Relaxed structures: RuPt

Films of RuPt with (11-20) faces were cut to different thicknesses. Each has the bulk's composition, and bare surfaces. The in-plane lattice was held at the bulk's, and all atoms relaxed.

RuPt (P-6m2), relaxed in rMS-RPBEl (VASP):
{"group": "P-6m2", "cell": {"a": 2.739, "c": 4.388}, "sites": [["Pt", "1d", "1/3", "2/3", 0.5], ["Ru", "1a", 0, 0, 0]]}

The (11-20) surface of RuPt (P-6m2), 4.1 Å film, relaxed in r2SCAN (VASP):
6
Lattice="4.4057 0 0 0 4.7705 0 0 0 15.7407" pbc="T T F"
Pt 2.203 0.929 6.526
Ru 0 2.222 6.694
Pt 2.203 3.349 7.87
Ru 0 4.66 7.87
Ru 0 2.222 9.046
Pt 2.203 0.929 9.215

The (11-20) surface of RuPt (P-6m2), 4.1 Å film, relaxed in PBEsol (VASP):
6
Lattice="4.3823 0 0 0 4.738 0 0 0 15.7407" pbc="T T F"
Pt 2.191 0.911 6.546
Ru 0 2.226 6.699
Pt 2.191 3.313 7.87
Ru 0 4.627 7.87
Ru 0 2.226 9.042
Pt 2.191 0.911 9.195

The (11-20) surface of RuPt (P-6m2), 4.1 Å film, relaxed in rMS-RPBEl (VASP):
6
Lattice="4.3889 0 0 0 4.7436 0 0 0 15.7407" pbc="T T F"
Pt 2.194 0.912 6.55
Ru 0 2.228 6.688
Pt 2.194 3.317 7.87
Ru 0 4.633 7.87
Ru 0 2.228 9.053
Pt 2.194 0.912 9.191

The (11-20) surface of RuPt (P-6m2), 5.5 Å film, relaxed in rMS-RPBEl (VASP):
8
Lattice="4.3889 0 0 0 4.7436 0 0 0 17.111" pbc="T T F"
Pt 2.194 0.861 6.567
Ru 0 2.254 6.747
Pt 2.194 3.249 7.798
Ru 0 4.704 7.855
Pt 2.194 0.878 9.313
Ru 0 2.333 9.256
Ru 0 4.626 10.364
Pt 2.194 3.232 10.544

The (11-20) surface of RuPt (P-6m2), 6.9 Å film, relaxed in r2SCAN (VASP):
10
Lattice="4.4057 0 0 0 4.7705 0 0 0 18.4813" pbc="T T F"
Pt 2.203 0.869 6.553
Ru 0 2.247 6.739
Pt 2.203 3.258 7.786
Ru 0 4.704 7.845
Pt 2.203 0.818 9.241
Ru 0 2.469 9.241
Ru 0 4.704 10.637
Pt 2.203 3.258 10.695
Ru 0 2.247 11.743
Pt 2.203 0.869 11.928

The (11-20) surface of RuPt (P-6m2), 6.9 Å film, relaxed in PBEsol (VASP):
10
Lattice="4.3823 0 0 0 4.738 0 0 0 18.4813" pbc="T T F"
Pt 2.191 0.857 6.57
Ru 0 2.247 6.742
Pt 2.191 3.229 7.802
Ru 0 4.677 7.856
Pt 2.191 0.808 9.241
Ru 0 2.443 9.241
Ru 0 4.677 10.626
Pt 2.191 3.229 10.679
Ru 0 2.247 11.739
Pt 2.191 0.857 11.912

The (11-20) surface of RuPt (P-6m2), 6.9 Å film, relaxed in rMS-RPBEl (VASP):
10
Lattice="4.3889 0 0 0 4.7436 0 0 0 18.4813" pbc="T T F"
Pt 2.194 0.861 6.581
Ru 0 2.249 6.725
Pt 2.194 3.235 7.803
Ru 0 4.68 7.855
Pt 2.194 0.805 9.241
Ru 0 2.445 9.241
Ru 0 4.68 10.627
Pt 2.194 3.235 10.679
Ru 0 2.249 11.756
Pt 2.194 0.861 11.901

The (11-20) surface of RuPt (P-6m2), 8.2 Å film, relaxed in rMS-RPBEl (VASP):
12
Lattice="4.3889 0 0 0 4.7436 0 0 0 19.8517" pbc="T T F"
Pt 2.194 0.88 6.574
Ru 0 2.285 6.733
Pt 2.194 3.245 7.822
Ru 0 4.679 7.836
Ru 0 2.371 9.22
Pt 2.194 0.771 9.253
Pt 2.194 3.143 10.599
Ru 0 4.743 10.632
Pt 2.194 0.873 12.03
Ru 0 2.307 12.015
Ru 0 4.657 13.119
Pt 2.194 3.252 13.278
